Relaxed structures: TiMoN2

In TiMoN2, every Ti atom was replaced by Si, V, Cr or Zr. Each began in the structure of TiMoN2, and the atoms and the lattice relaxed within its symmetry.

ZrMoN2 (R-3m), held on the lattice of TiMoN2, relaxed in PBEsol (VASP):
{"group": "R-3m", "cell": {"a": 2.973, "c": 14.981}, "sites": [["Mo", "3b", 0, 0, 0.5], ["N", "6c", 0, 0, 0.2473], ["Zr", "3a", 0, 0, 0]]}
